Relaxed structures: ZnVAlO4

In ZnVAlO4, a fraction x of the Zn atoms was replaced by Cd. Every composition used one cell of 14 atoms with 2 of these sites, and the atoms and the lattice relaxed.

ZnVAlO4 (Imma), spin-polarized, relaxed in HSE06:
{"group": "Imma", "cell": {"a": 5.733, "b": 5.848, "c": 8.395}, "sites": [["Al", "4c", 0.25, 0.25, 0.25], ["O", "8h", 0, 0.0322, 0.2437], ["O", "8i", 0.2317, 0.25, 0.0209], ["V", "4a", 0, 0, 0], ["Zn", "4e", 0, 0.25, 0.6277]]}

ZnVAlO4 (Imma), spin-polarized, relaxed in HISS:
{"group": "Imma", "cell": {"a": 5.711, "b": 5.833, "c": 8.347}, "sites": [["Al", "4c", 0.25, 0.25, 0.25], ["O", "8h", 0, 0.032, 0.244], ["O", "8i", 0.2319, 0.25, 0.0206], ["V", "4a", 0, 0, 0], ["Zn", "4e", 0, 0.25, 0.6272]]}

CdVAlO4 (Imma), spin-polarized, relaxed in PBEsol:
{"group": "Imma", "cell": {"a": 5.88, "b": 5.956, "c": 8.761}, "sites": [["Al", "4c", 0.25, 0.25, 0.25], ["Cd", "4e", 0, 0.25, 0.6277], ["O", "8h", 0, 0.041, 0.2337], ["O", "8i", 0.2239, 0.25, 0.0304], ["V", "4a", 0, 0, 0]]}

CdVAlO4 (Imma), spin-polarized, relaxed in HSE06:
{"group": "Imma", "cell": {"a": 5.858, "b": 6.035, "c": 8.751}, "sites": [["Al", "4c", 0.25, 0.25, 0.25], ["Cd", "4e", 0, 0.25, 0.63], ["O", "8h", 0, 0.0435, 0.2365], ["O", "8i", 0.2213, 0.25, 0.0293], ["V", "4a", 0, 0, 0]]}

CdVAlO4 (Imma), spin-polarized, relaxed in HISS:
{"group": "Imma", "cell": {"a": 5.841, "b": 6.024, "c": 8.692}, "sites": [["Al", "4c", 0.25, 0.25, 0.25], ["Cd", "4e", 0, 0.25, 0.6298], ["O", "8h", 0, 0.0434, 0.237], ["O", "8i", 0.2212, 0.25, 0.0287], ["V", "4a", 0, 0, 0]]}
